Sr2MgCdAl8 (Immm)

Sr2MgCdAl8 was modelled from SrMgAl4 (P6/mmm) by replacing 50% of the Mg by Cd in an ordered pattern.

How was it computed?
Structure relaxed by PBEsol in a DFT program. Relaxed separately: the hybrid HSE06, the machine-learned potential SevenNet-l3i5 and r2SCAN.

Computing times, on virtual CPUs of a shared AMD EPYC server
Method | k-points | One run
PBEsol | 9×9×9 | 1.9 min on 1 CPU
r2SCAN | 9×9×9 | 1.8 min on 1 CPU
HSE06 | 9×9×9 | 79 s on 16 CPUs
HISS | 9×9×9 | 74 s on 16 CPUs
SevenNet-l3i5 | n/a | under 1 s on 1 CPU
One run is the wall time to compute the 12-atom cell from scratch, at fixed geometry with those k-points, plus any analysis of its bands, orbitals and charges, which differs between methods.

PBEsol: This metal's shear constants change too much with the k-mesh or smearing to give. HSE06 tends to make a metal's bands too wide and its moments too large, so a GGA is often nearer to measurement. The density of states is a broadened average over interpolated bands, and can be 20% or more from the value at the Fermi level itself. The k-mesh alone changes the proportions of a cell here by 1.6%, so axial ratios and single lattice constants are uncertain by about that much.

Where are the atoms?
data_Sr2MgCdAl8
_symmetry_space_group_name_H-M 'Immm'
_symmetry_Int_Tables_number 71
_cell_length_a 4.662
_cell_length_b 8.004
_cell_length_c 14.078
_cell_angle_alpha 90
_cell_angle_beta 90
_cell_angle_gamma 90
loop_
_atom_site_label
_atom_site_fract_x
_atom_site_fract_y
_atom_site_fract_z
Cd1 0 0 0.5
Mg1 0 0 0
Al1 0 0.3332 0.3978
Al2 0 0.3326 0.1032
Sr1 0 0 0.2503

What is known of its stability?
At 0 K, PBEsol finds no imaginary vibration at the zone centre.

What does the calculation predict?
Method | Formation energy (eV/atom) | Volume per atom (Å³) | Bulk modulus (GPa) | Density of states within 0.4 eV of E_F (states/eV per atom)
PBEsol | −0.107 | 21.89 | 47 | 0.48
HSE06 | −0.111 | 22.52 | n/a | 0.40
SevenNet-l3i5 | −0.139 | 22.65 | 49 | n/a
r2SCAN | −0.116 | 22.53 | n/a | 0.45

It has no band gap in PBEsol. It has none in HSE06 or HISS either.